Crystal record: NiCu3Al3 (R3m)

The starting structure is that of Cu (Fm-3m), with 1/7 of the Cu replaced by Ni and 3/7 of the Cu replaced by Al in one ordered arrangement.

Method
r2SCAN: meta-GGA DFT (our DFT code), gave the structure
PBEsol: plane-wave DFT (our DFT code), relaxed for itself
SevenNet-0: machine-learned potential, relaxed for itself

Computing times, on virtual CPUs of a shared AMD EPYC server
Method | k-points | One run
r2SCAN (our DFT code) | 17×17×17 | 3.1 min on 4 CPUs
r2SCAN (VASP) | 17×17×17 | not given
PBEsol (our DFT code) | 17×17×17 | 2.5 min on 2 CPUs
r2SCAN (our DFT code, second run) | 17×17×17 | 1.9 min on 2 CPUs
HSE06 (our DFT code) | 16×16×16 | 2.3 min on 16 CPUs
HSEsol (our DFT code) | 16×16×16 | 2.6 min on 16 CPUs
SevenNet-0 | n/a | under 1 s on 1 CPU
One run is the wall time to compute the 7-atom cell from scratch, at fixed geometry with those k-points, plus any analysis of its bands, orbitals and charges, which differs between methods.

The properties listed below are for a state with no moment on Ni. The density of states is a broadened average over interpolated bands, and can be 20% or more from the value at the Fermi level itself.

Structure
data_NiCu3Al3
_symmetry_space_group_name_H-M 'R3m'
_symmetry_Int_Tables_number 160
_cell_length_a 2.696
_cell_length_b 2.696
_cell_length_c 42.377
_cell_angle_alpha 90
_cell_angle_beta 90
_cell_angle_gamma 120
loop_
_atom_site_label
_atom_site_fract_x
_atom_site_fract_y
_atom_site_fract_z
Al1 0 0 0.4281
Al2 0 0 0.8599
Al3 0 0 0.2839
Ni1 0 0 0.5718
Cu1 0 0 0.9991
Cu2 0 0 0.7134
Cu3 0 0 0.1439

Stability
At 0 K, PBEsol finds no imaginary vibration at the zone centre.

Properties
Property | r2SCAN | PBEsol | SevenNet-0
Formation energy (eV/atom) | −0.181 | −0.180 | −0.207
Volume per atom (Å³) | 12.71 | 12.65 | 13.21
Bulk modulus (GPa) | n/a | 136 | 109
Density of states at E_F (states/eV per atom) | 0.32 | 0.34 | n/a
Shear modulus (GPa) | n/a | 56 | 33
Debye temperature from elasticity (K) | n/a | 430 | 333
Highest phonon at Γ (cm⁻¹) | n/a | 339 | 360

It has no band gap in r2SCAN. It has none in HSE06 or HSEsol either.